Crystal record: As2S2Se (I41md)

As2S2Se was built from Sb2S2Te (I41md; itself made from Ga2S2Te by substitution) by replacing Sb by As, then replacing Te by Se.

VASP relaxed the cell in r2SCAN+D3(BJ), with PBE PAW potentials (S, As, Se), a 450 eV cutoff, Gaussian smearing of 0.02 eV. That geometry also served for the hybrid PBE0@PBE (GPAW).

Computing times, on virtual CPUs of a shared Intel Xeon server
Method | k-points | One run
r2SCAN+D3(BJ) (VASP) | 6×6×6 | not given
r2SCAN+D3(BJ) (GPAW) | 6×6×6 | 6.1 min on 8 CPUs
GLLB-SC (GPAW) | 6×6×6 | 4.3 min on 2 CPUs
PBE0@PBE (GPAW) | 3×3×3 | 2.8 min on 2 CPUs
One run is the wall time to compute the 10-atom cell from scratch, at fixed geometry with those k-points, plus any analysis of its bands, orbitals and charges, which differs between methods.

A machine-learned potential finds that this structure, once disturbed, distorts and gains at least 43 meV per atom. The PBE0@PBE k-mesh misses a band edge, which was reached by a step of 0.09 eV along the r2SCAN+D3(BJ) bands. The formation energy's elemental references include the S8 molecule.

The crystal is tetragonal (I41md). Its primitive cell in POSCAR format:
As2S2Se
1.0
-3.1426 3.1426 7.2856
3.1426 -3.1426 7.2856
3.1426 3.1426 -7.2856
S As Se
4 4 2
Direct
0.8828 0.1314 0.7514
0.8814 0.6301 0.7486
0.8814 0.1328 0.2514
0.3801 0.1314 0.2486
0.6538 0.4065 0.7527
0.6511 0.9038 0.7473
0.6538 0.9011 0.2473
0.1565 0.9038 0.2527
0.2712 0.7712 0.5
0.5212 0.5212 0

At 0 K, the machine-learned potential PET-OMat-S+D3(BJ) finds it unstable, with imaginary vibration at the zone centre (down to 35i cm⁻¹).

Method | Band gap (eV) | Formation energy (eV/atom) | Volume per atom (Å³) | Harmonic-mean electron mass (m_e)
r2SCAN+D3(BJ) | 1.92 | −0.037 | 28.78 | 1.847
PBE0@PBE | 3.10 | n/a | n/a | n/a

In r2SCAN+D3(BJ) the gap is indirect; the valence edge is mainly S p; the conduction edge is mainly S p and As p. PBEsol+D3 in the program GPAW disagrees on the volume per atom, giving 24.50 Å³. The machine-learned potential PET-OMat-S+D3(BJ) disagrees on the volume per atom, giving 24.79 Å³.